Relaxed structures: TaTi2SnSe8

The amount of Bi in TaTi2SnSe8 was varied, by putting it in place of one Ti atom (site 2 of 2) in cells of 36 and 24 atoms. In each cell the atoms and the lattice relaxed.

TaTi2SnSe8 (P3m1), relaxed in rVV10:
{"group": "P3m1", "cell": {"a": 3.661, "c": 24.611}, "sites": [["Se", "1b", "1/3", "2/3", 0.0701], ["Se", "1b", "1/3", "2/3", 0.3161], ["Se", "1b", "1/3", "2/3", 0.5603], ["Se", "1b", "1/3", "2/3", 0.8114], ["Se", "1c", "2/3", "1/3", 0.1926], ["Se", "1c", "2/3", "1/3", 0.4368], ["Se", "1c", "2/3", "1/3", 0.6805], ["Se", "1c", "2/3", "1/3", 0.9323], ["Sn", "1a", 0, 0, 0.0014], ["Ta", "1a", 0, 0, 0.7459], ["Ti", "1a", 0, 0, 0.2544], ["Ti", "1a", 0, 0, 0.4982]]}

TaTi2SnSe8 (P3m1), relaxed in HSE06+D3(BJ):
{"group": "P3m1", "cell": {"a": 3.545, "c": 23.607}, "sites": [["Se", "1b", "1/3", "2/3", 0.0706], ["Se", "1b", "1/3", "2/3", 0.3182], ["Se", "1b", "1/3", "2/3", 0.5619], ["Se", "1b", "1/3", "2/3", 0.8132], ["Se", "1c", "2/3", "1/3", 0.1915], ["Se", "1c", "2/3", "1/3", 0.4353], ["Se", "1c", "2/3", "1/3", 0.678], ["Se", "1c", "2/3", "1/3", 0.9312], ["Sn", "1a", 0, 0, 0.0011], ["Ta", "1a", 0, 0, 0.7455], ["Ti", "1a", 0, 0, 0.255], ["Ti", "1a", 0, 0, 0.4984]]}

Bi substituting for Ti (site 2 of 2) in TaTi2SnSe8 (P3m1), 16.7% Bi, relaxed in r2SCAN+D3(BJ):
{"group": "P31m", "cell": {"a": 6.332, "c": 24.537}, "sites": [["Bi", "1a", 0, 0, 0.4982], ["Se", "3c", 0, 0.3326, 0.3129], ["Se", "3c", 0, 0.3333, 0.0676], ["Se", "3c", 0, 0.3337, 0.8106], ["Se", "3c", 0, 0.371, 0.5631], ["Se", "3c", 0, 0.6269, 0.4345], ["Se", "3c", 0, 0.6662, 0.1929], ["Se", "3c", 0, 0.6667, 0.9348], ["Se", "3c", 0, 0.6674, 0.6836], ["Sn", "1a", 0, 0, 0.0014], ["Sn", "2b", "1/3", "2/3", 0.0014], ["Ta", "1a", 0, 0, 0.7472], ["Ta", "2b", "1/3", "2/3", 0.7469], ["Ti", "1a", 0, 0, 0.2527], ["Ti", "2b", "1/3", "2/3", 0.2533], ["Ti", "2b", "1/3", "2/3", 0.4987]]}

Bi substituting for Ti (site 2 of 2) in TaTi2SnSe8 (P3m1), 16.7% Bi, relaxed in rVV10:
{"group": "P31m", "cell": {"a": 6.443, "c": 24.496}, "sites": [["Bi", "1a", 0, 0, 0.4978], ["Se", "3c", 0, 0.3325, 0.3133], ["Se", "3c", 0, 0.3334, 0.0699], ["Se", "3c", 0, 0.3338, 0.8124], ["Se", "3c", 0, 0.3743, 0.564], ["Se", "3c", 0, 0.6234, 0.4328], ["Se", "3c", 0, 0.6662, 0.1914], ["Se", "3c", 0, 0.6667, 0.9331], ["Se", "3c", 0, 0.6676, 0.683], ["Sn", "1a", 0, 0, 0.0017], ["Sn", "2b", "1/3", "2/3", 0.0017], ["Ta", "1a", 0, 0, 0.7479], ["Ta", "2b", "1/3", "2/3", 0.7475], ["Ti", "1a", 0, 0, 0.2521], ["Ti", "2b", "1/3", "2/3", 0.2528], ["Ti", "2b", "1/3", "2/3", 0.4983]]}

Bi substituting for Ti (site 2 of 2) in TaTi2SnSe8 (P3m1), 16.7% Bi, relaxed in HSE06+D3(BJ):
{"group": "P31m", "cell": {"a": 6.228, "c": 23.568}, "sites": [["Bi", "1a", 0, 0, 0.4981], ["Se", "3c", 0, 0.332, 0.3157], ["Se", "3c", 0, 0.3334, 0.07], ["Se", "3c", 0, 0.334, 0.8137], ["Se", "3c", 0, 0.3702, 0.566], ["Se", "3c", 0, 0.6262, 0.4323], ["Se", "3c", 0, 0.6659, 0.1905], ["Se", "3c", 0, 0.6667, 0.9318], ["Se", "3c", 0, 0.6679, 0.68], ["Sn", "1a", 0, 0, 0.0012], ["Sn", "2b", "1/3", "2/3", 0.0011], ["Ta", "1a", 0, 0, 0.7472], ["Ta", "2b", "1/3", "2/3", 0.7465], ["Ti", "1a", 0, 0, 0.2527], ["Ti", "2b", "1/3", "2/3", 0.2536], ["Ti", "2b", "1/3", "2/3", 0.4992]]}

Bi substituting for Ti (site 2 of 2) in TaTi2SnSe8 (P3m1), 25% Bi, relaxed in r2SCAN+D3(BJ):
24
Lattice="3.6521 0 0 -1.8261 3.1628 0 0 0 49.4914" pbc="T T T"
Se 0 2.109 1.464
Se 1.826 1.054 4.535
Ti 0 0 6.013
Se 0 2.109 7.482
Se 1.826 1.054 10.471
Bi 0 0 12.33
Se 0 2.109 14.202
Se 1.826 1.054 17.183
Ta 0 0 18.744
Se 0 2.109 20.305
Se 1.826 1.054 23.346
Sn 0 0 24.98
Se 0 2.109 26.605
Se 1.826 1.054 29.674
Ti 0 0 31.15
Se 0 2.109 32.622
Se 1.826 1.054 35.605
Ti 0 0 37.071
Se 0 2.109 38.551
Se 1.826 1.054 41.534
Ta 0 0 43.094
Se 0 2.109 44.656
Se 1.826 1.054 47.696
Sn 0 0 49.33

Bi substituting for Ti (site 2 of 2) in TaTi2SnSe8 (P3m1), 25% Bi, relaxed in rVV10:
24
Lattice="3.7126 0 0 -1.8563 3.2152 0 0 0 49.5339" pbc="T T T"
Se 0 2.143 1.511
Se 1.856 1.072 4.491
Ti 0 0 5.99
Se 0 2.143 7.485
Se 1.856 1.072 10.411
Bi 0 0 12.33
Se 0 2.143 14.268
Se 1.856 1.072 17.2
Ta 0 0 18.789
Se 0 2.143 20.378
Se 1.856 1.072 23.326
Sn 0 0 25.009
Se 0 2.143 26.683
Se 1.856 1.072 29.667
Ti 0 0 31.166
Se 0 2.143 32.662
Se 1.856 1.072 35.613
Ti 0 0 37.102
Se 0 2.143 38.606
Se 1.856 1.072 41.554
Ta 0 0 43.142
Se 0 2.143 44.733
Se 1.856 1.072 47.687
Sn 0 0 49.371

Bi substituting for Ti (site 2 of 2) in TaTi2SnSe8 (P3m1), 25% Bi, relaxed in HSE06+D3(BJ):
24
Lattice="3.59 0 0 -1.795 3.109 0 0 0 47.5794" pbc="T T T"
Se 0 2.073 1.456
Se 1.795 1.036 4.295
Ti 0 0 5.777
Se 0 2.073 7.252
Se 1.795 1.036 10.011
Bi 0 0 11.86
Se 0 2.073 13.722
Se 1.795 1.036 16.436
Ta 0 0 18.016
Se 0 2.073 19.595
Se 1.795 1.036 22.378
Sn 0 0 24.012
Se 0 2.073 25.638
Se 1.795 1.036 28.473
Ti 0 0 29.951
Se 0 2.073 31.427
Se 1.795 1.036 34.179
Ti 0 0 35.65
Se 0 2.073 37.13
Se 1.795 1.036 39.856
Ta 0 0 41.432
Se 0 2.073 43.01
Se 1.795 1.036 45.775
Sn 0 0 47.411
